Relaxed structures: InGaN2

A uniaxial stress strained InGaN2 along [100]. Positive strain is tensile. Indices refer to the conventional cell of the ordered crystal (Cm). The atoms and the rest of the lattice relaxed, so that the only stress is the imposed one.

InGaN2 (Cm), -1.5% uniaxial strain along [100], relaxed in PBE (VASP):
{"group": "Cm", "cell": {"a": 12.301, "b": 3.401, "c": 5.905, "beta": 117.2}, "sites": [["Ga", "2a", 0.0038, 0, 0.342], ["Ga", "2a", 0.2457, 0.5, 0.4105], ["In", "2a", 0.2545, 0, 0.9251], ["In", "2a", 0.4953, 0, 0.8271], ["N", "2a", 0.0597, 0, 0.708], ["N", "2a", 0.0615, 0.5, 0.2422], ["N", "2a", 0.2983, 0, 0.609], ["N", "2a", 0.3212, 0.5, 0.1761]]}

InGaN2 (Cm), +1.5% uniaxial strain along [100], relaxed in PBE (VASP):
{"group": "Cm", "cell": {"a": 12.557, "b": 3.38, "c": 5.916, "beta": 117.46}, "sites": [["Ga", "2a", 0.0032, 0, 0.6656], ["Ga", "2a", 0.2451, 0.5, 0.0818], ["In", "2a", 0.2535, 0, 0.5847], ["In", "2a", 0.4942, 0, 0.1642], ["N", "2a", 0.0607, 0, 0.4114], ["N", "2a", 0.0621, 0.5, 0.881], ["N", "2a", 0.2991, 0, 0.9865], ["N", "2a", 0.3221, 0.5, 0.4648]]}

InGaN2 (Cm), +3% uniaxial strain along [100], relaxed in PBE (VASP):
{"group": "Cm", "cell": {"a": 12.551, "b": 3.371, "c": 5.921, "beta": 116.43}, "sites": [["Ga", "2a", 0.0029, 0, 0.6657], ["Ga", "2a", 0.2449, 0.5, 0.0822], ["In", "2a", 0.253, 0, 0.585], ["In", "2a", 0.4937, 0, 0.1648], ["N", "2a", 0.0611, 0, 0.4111], ["N", "2a", 0.0623, 0.5, 0.8809], ["N", "2a", 0.2995, 0, 0.9861], ["N", "2a", 0.3225, 0.5, 0.4642]]}

InGaN2 (Cm), +3% uniaxial strain along [100], other dimensions held, relaxed in PBE (VASP):
{"group": "Cm", "cell": {"a": 12.681, "b": 3.39, "c": 5.95, "beta": 116.99}, "sites": [["Ga", "2a", 0.003, 0, 0.6653], ["Ga", "2a", 0.2453, 0.5, 0.082], ["In", "2a", 0.2527, 0, 0.5842], ["In", "2a", 0.4939, 0, 0.1642], ["N", "2a", 0.0608, 0, 0.4114], ["N", "2a", 0.0625, 0.5, 0.8815], ["N", "2a", 0.2997, 0, 0.9864], ["N", "2a", 0.3222, 0.5, 0.465]]}
